Relaxed structures: SnSi5C6

In SnSi5C6, one Sn atom in 4 was replaced by Al, Ga or In. All runs used one cell of 48 atoms, in which the atoms and the lattice relaxed.

Al substituting for Sn in SnSi5C6 (P3m1), 1 in 4, relaxed in PBEsol (VASP):
{"group": "P3m1", "cell": {"a": 6.273, "c": 15.554}, "sites": [["Al", "1a", 0, 0, 0.0019], ["C", "1a", 0, 0, 0.1344], ["C", "1a", 0, 0, 0.6223], ["C", "1b", "1/3", "2/3", 0.4602], ["C", "1b", "1/3", "2/3", 0.7852], ["C", "1c", "2/3", "1/3", 0.3002], ["C", "1c", "2/3", "1/3", 0.9399], ["C", "3d", 0.0005, 0.5002, 0.6226], ["C", "3d", 0.1573, 0.3147, 0.9435], ["C", "3d", 0.1662, 0.3325, 0.2993], ["C", "3d", 0.3329, 0.1664, 0.7832], ["C", "3d", 0.3333, 0.1667, 0.4608], ["C", "3d", 0.5001, 0.0001, 0.1411], ["Si", "1a", 0, 0, 0.5006], ["Si", "1b", "1/3", "2/3", 0.3384], ["Si", "1b", "1/3", "2/3", 0.663], ["Si", "1c", "2/3", "1/3", 0.1791], ["Si", "1c", "2/3", "1/3", 0.8214], ["Si", "3d", 0.0005, 0.5002, 0.5007], ["Si", "3d", 0.1641, 0.3283, 0.1774], ["Si", "3d", 0.1657, 0.3313, 0.8245], ["Si", "3d", 0.3329, 0.1664, 0.3394], ["Si", "3d", 0.333, 0.1665, 0.6618], ["Sn", "3d", 0.0017, 0.5008, 0.0019]]}

Ga substituting for Sn in SnSi5C6 (P3m1), 1 in 4, relaxed in PBEsol (VASP):
{"group": "P3m1", "cell": {"a": 6.277, "c": 15.557}, "sites": [["C", "1a", 0, 0, 0.1354], ["C", "1a", 0, 0, 0.6223], ["C", "1b", "1/3", "2/3", 0.4603], ["C", "1b", "1/3", "2/3", 0.7851], ["C", "1c", "2/3", "1/3", 0.3002], ["C", "1c", "2/3", "1/3", 0.9401], ["C", "3d", 0.0005, 0.5002, 0.6226], ["C", "3d", 0.1586, 0.3173, 0.9432], ["C", "3d", 0.1663, 0.3326, 0.2994], ["C", "3d", 0.333, 0.1665, 0.7831], ["C", "3d", 0.3333, "1/6", 0.4608], ["C", "3d", 0.5001, 0.0002, 0.1411], ["Ga", "1a", 0, 0, 0.0022], ["Si", "1a", 0, 0, 0.5006], ["Si", "1b", "1/3", "2/3", 0.3386], ["Si", "1b", "1/3", "2/3", 0.6629], ["Si", "1c", "2/3", "1/3", 0.179], ["Si", "1c", "2/3", "1/3", 0.8216], ["Si", "3d", 0.0004, 0.5002, 0.5007], ["Si", "3d", 0.1645, 0.3289, 0.1775], ["Si", "3d", 0.1656, 0.3312, 0.8242], ["Si", "3d", 0.3329, 0.1665, 0.3394], ["Si", "3d", 0.333, 0.1665, 0.6618], ["Sn", "3d", 0.0013, 0.5007, 0.002]]}

In substituting for Sn in SnSi5C6 (P3m1), 1 in 4, relaxed in PBEsol (VASP):
{"group": "P3m1", "cell": {"a": 6.299, "c": 15.65}, "sites": [["C", "1a", 0, 0, 0.1457], ["C", "1a", 0, 0, 0.622], ["C", "1b", "1/3", "2/3", 0.4615], ["C", "1b", "1/3", "2/3", 0.7812], ["C", "1c", "2/3", "1/3", 0.3003], ["C", "1c", "2/3", "1/3", 0.9401], ["C", "3d", 0.0004, 0.5002, 0.1413], ["C", "3d", 0.1669, 0.3339, 0.939], ["C", "3d", 0.1674, 0.3348, 0.3012], ["C", "3d", 0.3334, 0.1667, 0.4609], ["C", "3d", 0.3336, 0.1668, 0.7821], ["C", "3d", 0.5001, 0.0003, 0.6218], ["In", "1a", 0, 0, 0.0068], ["Si", "1a", 0, 0, 0.5007], ["Si", "1b", "1/3", "2/3", 0.341], ["Si", "1b", "1/3", "2/3", 0.6608], ["Si", "1c", "2/3", "1/3", 0.1793], ["Si", "1c", "2/3", "1/3", 0.8214], ["Si", "3d", 0.166, 0.3321, 0.1804], ["Si", "3d", 0.1668, 0.3337, 0.8214], ["Si", "3d", 0.3332, 0.1666, 0.3401], ["Si", "3d", 0.3336, 0.1668, 0.6612], ["Si", "3d", 0.5001, 0.0001, 0.5008], ["Sn", "3d", 0.0008, 0.5004, 0.0012]]}
